Relaxed structures: Nb2N

In Nb2N, a fraction x of the N atoms was replaced by C. Every composition used one cell of 9 atoms with 3 of these sites, and the atoms and the lattice relaxed.

Nb2N (P-31m), relaxed in PBE (VASP):
{"group": "P-31m", "cell": {"a": 5.339, "c": 5.016}, "sites": [["N", "1a", 0, 0, 0], ["N", "2d", "1/3", "2/3", 0.5], ["Nb", "6k", 0, 0.3338, 0.7517]]}

Nb2N (P-31m), relaxed in optB88-vdW (SIESTA):
{"group": "P-31m", "cell": {"a": 5.325, "c": 5.003}, "sites": [["N", "1a", 0, 0, 0], ["N", "2d", "1/3", "2/3", 0.5], ["Nb", "6k", 0, 0.3339, 0.7521]]}

Nb6CN2 (P312), relaxed in PBE (VASP):
{"group": "P312", "cell": {"a": 5.378, "c": 4.99}, "sites": [["C", "1b", 0, 0, 0.5], ["N", "1c", "1/3", "2/3", 0], ["N", "1f", "2/3", "1/3", 0.5], ["Nb", "6l", 0.3346, 0.0032, 0.7525]]}

Nb6CN2 (P312), relaxed in optB88-vdW (SIESTA):
{"group": "P312", "cell": {"a": 5.364, "c": 4.979}, "sites": [["C", "1b", 0, 0, 0.5], ["N", "1c", "1/3", "2/3", 0], ["N", "1f", "2/3", "1/3", 0.5], ["Nb", "6l", 0.3349, 0.0034, 0.7529]]}

Nb6C2N (P312), relaxed in PBE (VASP):
{"group": "P312", "cell": {"a": 5.419, "c": 4.982}, "sites": [["C", "1a", 0, 0, 0], ["C", "1f", "2/3", "1/3", 0.5], ["N", "1d", "1/3", "2/3", 0.5], ["Nb", "6l", 0.0015, 0.3375, 0.7505]]}

Nb6C2N (P312), relaxed in optB88-vdW (SIESTA):
{"group": "P312", "cell": {"a": 5.41, "c": 4.967}, "sites": [["C", "1a", 0, 0, 0], ["C", "1f", "2/3", "1/3", 0.5], ["N", "1d", "1/3", "2/3", 0.5], ["Nb", "6l", 0.0018, 0.3379, 0.7511]]}

Nb2C (P-31m), relaxed in PBEsol (GPAW):
{"group": "P-31m", "cell": {"a": 5.378, "c": 4.919}, "sites": [["C", "1a", 0, 0, 0], ["C", "2d", "1/3", "2/3", 0.5], ["Nb", "6k", 0, 0.3368, 0.7497]]}

Nb2C (P-31m), relaxed in PBE (VASP):
{"group": "P-31m", "cell": {"a": 5.455, "c": 4.977}, "sites": [["C", "1a", 0, 0, 0], ["C", "2d", "1/3", "2/3", 0.5], ["Nb", "6k", 0, 0.3373, 0.7503]]}

Nb2C (P-31m), relaxed in optB88-vdW (SIESTA):
{"group": "P-31m", "cell": {"a": 5.448, "c": 4.961}, "sites": [["C", "1a", 0, 0, 0], ["C", "2d", "1/3", "2/3", 0.5], ["Nb", "6k", 0, 0.3373, 0.7511]]}
